Relaxed structures: Bi2SSe2

In Bi2SSe2, every Bi atom was replaced by P, As or Sb. Each began in the structure of Bi2SSe2, and the atoms and the lattice relaxed within its symmetry.

Bi2SSe2 (Pnnm), relaxed in PBEsol (our DFT code):
{"group": "Pnnm", "cell": {"a": 5.843, "b": 12.579, "c": 4.025}, "sites": [["Bi", "4g", 0.0025, 0.8434, 0.5], ["S", "2a", 0, 0, 0], ["Se", "4g", 0.0036, 0.6793, 0]]}

Bi2SSe2 (Pnnm), relaxed in r2SCAN (VASP):
{"group": "Pnnm", "cell": {"a": 5.879, "b": 12.731, "c": 4.068}, "sites": [["Bi", "4g", 0.0012, 0.8442, 0.5], ["S", "2a", 0, 0, 0], ["Se", "4g", 0.0043, 0.6818, 0]]}

P2SSe2 (Immm), unstable to distortion according to a learned potential, relaxed in r2SCAN (VASP):
{"group": "Immm", "cell": {"a": 3.503, "b": 5.234, "c": 10.553}, "sites": [["P", "4j", 0, 0.5, 0.3341], ["S", "2a", 0, 0, 0], ["Se", "4i", 0, 0, 0.3339]]}

As2SSe2 (Immm), unstable to distortion according to a learned potential, relaxed in r2SCAN (VASP):
{"group": "Immm", "cell": {"a": 3.681, "b": 5.415, "c": 11.119}, "sites": [["As", "4j", 0, 0.5, 0.3361], ["S", "2a", 0, 0, 0], ["Se", "4i", 0, 0, 0.3336]]}

Sb2SSe2 (Pnnm), unstable to distortion according to a learned potential, relaxed in r2SCAN (VASP):
{"group": "Pnnm", "cell": {"a": 5.82, "b": 12.006, "c": 3.97}, "sites": [["S", "2a", 0, 0, 0], ["Sb", "4g", 0.0277, 0.841, 0.5], ["Se", "4g", 0.0651, 0.6716, 0]]}
